Relaxed structures: Ge5SiN8

Biaxial strain was applied to Ge5SiN8 in the (001) plane. Positive strain is tensile. The atoms and the rest of the lattice relaxed, so that the only stress is the imposed one.

Ge5SiN8 (F-43m), -1% biaxial strain in the (001) plane, relaxed in PBE (VASP):
{"group": "I-4m2", "cell": {"a": 5.758, "c": 8.292}, "sites": [["Ge", "2c", 0, 0.5, 0.25], ["Ge", "8i", 0, 0.2502, 0.8753], ["N", "8i", 0, 0.2348, 0.1161], ["N", "8i", 0, 0.2558, 0.629], ["Si", "2b", 0, 0, 0.5]]}

Ge5SiN8 (F-43m), -2% biaxial strain in the (001) plane, relaxed in PBE (VASP):
{"group": "I-4m2", "cell": {"a": 5.7, "c": 8.36}, "sites": [["Ge", "2c", 0, 0.5, 0.25], ["Ge", "8i", 0, 0.2504, 0.8755], ["N", "8i", 0, 0.2359, 0.1154], ["N", "8i", 0, 0.2548, 0.6296], ["Si", "2b", 0, 0, 0.5]]}

Ge5SiN8 (F-43m), -3% biaxial strain in the (001) plane, relaxed in PBE (VASP):
{"group": "I-4m2", "cell": {"a": 5.642, "c": 8.429}, "sites": [["Ge", "2c", 0, 0.5, 0.25], ["Ge", "8i", 0, 0.2507, 0.8757], ["N", "8i", 0, 0.2372, 0.1146], ["N", "8i", 0, 0.2536, 0.6303], ["Si", "2b", 0, 0, 0.5]]}

Ge5SiN8 (F-43m), -3% biaxial strain in the (001) plane, other dimensions held, relaxed in PBE (VASP):
{"group": "I-4m2", "cell": {"a": 5.642, "c": 8.225}, "sites": [["Ge", "2c", 0, 0.5, 0.25], ["Ge", "8i", 0, 0.2504, 0.8753], ["N", "8i", 0, 0.2365, 0.1156], ["N", "8i", 0, 0.2543, 0.6296], ["Si", "2b", 0, 0, 0.5]]}
